Computed properties of Be2Sn2P3Sb (C2)

Be2Sn2P3Sb was built from Be2Sn2P3As (C2) by replacing As by Sb.

Our DFT code relaxed the cell in r2SCAN, with our DFT code's soft PAW datasets, plane waves to 500 eV, Gaussian smearing of 0.1 eV. That geometry also served for G0W0@HSE06 (VASP). A copy was also relaxed with PBEsol (our DFT code).

Computing times, on virtual CPUs of a shared AMD EPYC server
Method | k-points | One run
r2SCAN (our DFT code) | 8×8×8 | 2.7 min on 1 CPU
PBEsol (our DFT code) | 8×8×8 | 2.1 min on 1 CPU
r2SCAN+SOC (our DFT code) | 8×8×8 | 3.4 min on 2 CPUs
DD-PBE0 (our DFT code) | 5×5×5 | 62 s on 2 CPUs
HSE06 (VASP) | 3×3×3 | not given
G0W0@HSE06 (VASP) | 3×3×3 | not given
QSGW (VASP) | 2×2×2 | not given
One run is the wall time to compute the 8-atom cell from scratch, at fixed geometry with those k-points, plus any analysis of its bands, orbitals and charges, which differs between methods. One run of DD-PBE0 (our DFT code) leaves out the run for its permittivity. Semilocal runs correct the energies, forces and stresses of HSE06 (VASP) for a coarse k-mesh, and a single run's time leaves them out.

The G0W0@HSE06 gap is rough, as its basis and k-mesh aren't fully converged. Spin-orbit coupling is left out of the properties listed below, though the crystal holds Sb. The formation energy's elemental references include orthorhombic P.

The crystal is monoclinic (C2). Its primitive cell in extended XYZ format, in Å:
8
Lattice="6.2205 -2.7925 -0.0026 6.2205 2.7925 -0.0026 -2.4522 0 5.0027" pbc="T T T"
Be 0.672 -0.06 2.038
Be 9.317 -0.06 2.96
P 4.994 1.737 2.499
P 7.601 -1.361 3.512
P 2.388 -1.361 1.486
Sb 6.221 -1.696 -0.003
Sn 5.7 0.142 4.325
Sn 4.289 0.142 0.673

At 0 K, PBEsol finds no imaginary vibration at the zone centre.

Property | Method and value
Band gap (eV) | r2SCAN gives 0.59, G0W0@HSE06 gives 1.18, PBEsol gives 0.22
Formation energy (eV/atom) | r2SCAN gives −0.193, PBEsol gives −0.136
Volume per atom (Å³) | r2SCAN gives 21.72, PBEsol gives 21.29
Bulk modulus (GPa) | r2SCAN gives 71, PBEsol gives 70

In r2SCAN the gap is indirect; the valence edge is mainly P p and Sb p; the conduction edge is mainly P p and Sn s. QSGW tends to overestimate gaps. The self-consistent QSGW in the program VASP gives a band gap of 1.07 eV. VdW-DF2 in the program VASP disagrees on the volume per atom, giving 23.52 Å³.